Relaxed structures: Ti3Co2Al3

Films of Ti3Co2Al3 with (10-10) faces were cut to different thicknesses. Each has the bulk's composition, and bare surfaces. Indices refer to the conventional cell of the ordered crystal (P-62m). The in-plane lattice was held at the bulk's, and all atoms relaxed.

The (10-10) surface of Ti3Co2Al3 (P-62m), 5.8 Å film, relaxed in r2SCAN:
8
Lattice="2.9474 0 0 0 6.7348 0 0 0 17.8826" pbc="T T F"
Ti 0 4.985 6.663
Co 1.474 6.707 7.072
Al 1.474 2.505 7.427
Ti 0 0.44 8.941
Al 1.474 4.842 8.941
Al 1.474 2.505 10.456
Co 1.474 6.707 10.811
Ti 0 4.985 11.219

The (10-10) surface of Ti3Co2Al3 (P-62m), 5.8 Å film, relaxed in PBEsol:
8
Lattice="2.9434 0 0 0 6.6957 0 0 0 17.8826" pbc="T T F"
Ti 0 4.958 6.68
Co 1.472 6.67 7.086
Al 1.472 2.488 7.42
Ti 0 0.437 8.941
Al 1.472 4.81 8.941
Al 1.472 2.488 10.462
Co 1.472 6.67 10.796
Ti 0 4.958 11.202

The (10-10) surface of Ti3Co2Al3 (P-62m), 11.6 Å film, relaxed in r2SCAN:
16
Lattice="2.9474 0 0 0 6.7348 0 0 0 23.6809" pbc="T T F"
Ti 0 5.071 6.648
Co 1.474 0.075 7.059
Al 1.474 2.58 7.335
Ti 0 0.457 8.931
Al 1.474 4.874 8.94
Al 1.474 2.506 10.276
Co 1.474 6.662 10.869
Ti 0 4.715 11.381
Ti 0 1.348 12.3
Co 1.474 3.294 12.812
Al 1.474 5.873 13.405
Al 1.474 1.506 14.741
Ti 0 3.824 14.75
Al 1.474 5.948 16.346
Co 1.474 3.442 16.622
Ti 0 1.704 17.033

The (10-10) surface of Ti3Co2Al3 (P-62m), 11.6 Å film, relaxed in PBEsol:
16
Lattice="2.9434 0 0 0 6.6957 0 0 0 23.6809" pbc="T T F"
Ti 0 5.047 6.68
Co 1.472 0.077 7.089
Al 1.472 2.564 7.347
Ti 0 0.452 8.952
Al 1.472 4.847 8.955
Al 1.472 2.486 10.288
Co 1.472 6.624 10.876
Ti 0 4.686 11.378
Ti 0 1.338 12.303
Co 1.472 3.276 12.805
Al 1.472 5.834 13.393
Al 1.472 1.499 14.726
Ti 0 3.8 14.729
Al 1.472 5.912 16.333
Co 1.472 3.425 16.592
Ti 0 1.699 17.001

The (10-10) surface of Ti3Co2Al3 (P-62m), 17.4 Å film, relaxed in r2SCAN:
24
Lattice="2.9474 0 0 0 6.7348 0 0 0 29.4792" pbc="T T F"
Ti 0 5.103 6.632
Co 1.474 0.109 7.034
Al 1.474 2.612 7.317
Ti 0 0.473 8.911
Al 1.474 4.895 8.922
Al 1.474 2.524 10.252
Co 1.474 6.683 10.853
Ti 0 4.727 11.36
Ti 0 1.38 12.282
Co 1.474 3.316 12.797
Al 1.474 5.9 13.367
Al 1.474 1.527 14.74
Ti 0 3.847 14.74
Al 1.474 5.9 16.112
Co 1.474 3.316 16.682
Ti 0 1.38 17.197
Ti 0 4.727 18.119
Co 1.474 6.683 18.626
Al 1.474 2.524 19.227
Ti 0 0.473 20.569
Al 1.474 4.895 20.557
Al 1.474 2.612 22.162
Co 1.474 0.109 22.446
Ti 0 5.103 22.847

The (10-10) surface of Ti3Co2Al3 (P-62m), 17.4 Å film, relaxed in PBEsol:
24
Lattice="2.9434 0 0 0 6.6957 0 0 0 29.4792" pbc="T T F"
Ti 0 5.077 6.683
Co 1.472 0.109 7.086
Al 1.472 2.594 7.348
Ti 0 0.471 8.954
Al 1.472 4.87 8.957
Al 1.472 2.506 10.28
Co 1.472 6.646 10.878
Ti 0 4.696 11.377
Ti 0 1.373 12.299
Co 1.472 3.298 12.808
Al 1.472 5.862 13.37
Al 1.472 1.522 14.74
Ti 0 3.824 14.74
Al 1.472 5.862 16.109
Co 1.472 3.298 16.671
Ti 0 1.373 17.18
Ti 0 4.696 18.103
Co 1.472 6.646 18.601
Al 1.472 2.506 19.199
Ti 0 0.471 20.525
Al 1.472 4.87 20.522
Al 1.472 2.594 22.131
Co 1.472 0.109 22.393
Ti 0 5.077 22.796
